Relaxed structures: Si3C

Films of Si3C with (11-20) faces were cut to different thicknesses. Each has the bulk's composition, and bare surfaces. The in-plane lattice was held at the bulk's, and all atoms relaxed.

Si3C (P3m1), relaxed in PBE (GPAW):
{"group": "P3m1", "cell": {"a": 3.416, "c": 5.909}, "sites": [["C", "1a", 0, 0, 0.4357], ["Si", "1a", 0, 0, 0.1091], ["Si", "1b", "1/3", "2/3", 0.5276], ["Si", "1b", "1/3", "2/3", 0.9276]]}

The (11-20) surface of Si3C (P3m1), 3.4 Å film, relaxed in PBE (GPAW):
8
Lattice="5.9059 0 0 0 5.9189 0 0 0 14.7045" pbc="T T F"
Si 0.487 1.226 5.991
Si 2.547 1.233 7.086
C 3.482 2.717 7.331
Si 5.296 2.715 7.341
C 3.482 5.677 7.373
Si 5.296 5.675 7.364
Si 2.547 4.193 7.618
Si 0.487 4.185 8.713

The (11-20) surface of Si3C (P3m1), 5.1 Å film, relaxed in PBE (GPAW):
12
Lattice="5.9059 0 0 0 5.9189 0 0 0 16.409" pbc="T T F"
Si 0.423 0.728 6.015
Si 5.249 2.721 6.628
C 3.456 2.878 6.741
Si 2.543 1.294 6.953
C 3.404 0.007 8.205
Si 5.302 0.341 8.205
Si 2.9 3.995 8.205
Si 0.486 4.092 8.205
Si 2.543 1.294 9.456
C 3.456 2.878 9.668
Si 5.249 2.721 9.781
Si 0.423 0.728 10.394

The (11-20) surface of Si3C (P3m1), 6.8 Å film, relaxed in PBE (GPAW):
16
Lattice="5.9059 0 0 0 5.9189 0 0 0 18.1135" pbc="T T F"
Si 0.42 0.813 5.793
Si 5.285 2.647 6.752
Si 2.476 1.242 6.988
C 3.471 2.776 6.967
Si 5.305 0.227 7.929
C 3.379 0.01 8.141
Si 2.857 4.001 8.257
Si 0.431 4.067 8.251
Si 2.857 1.042 9.857
Si 0.431 1.108 9.863
C 3.379 2.969 9.973
Si 5.305 3.187 10.184
Si 2.476 4.202 11.126
C 3.471 5.735 11.146
Si 5.285 5.607 11.362
Si 0.42 3.772 12.321
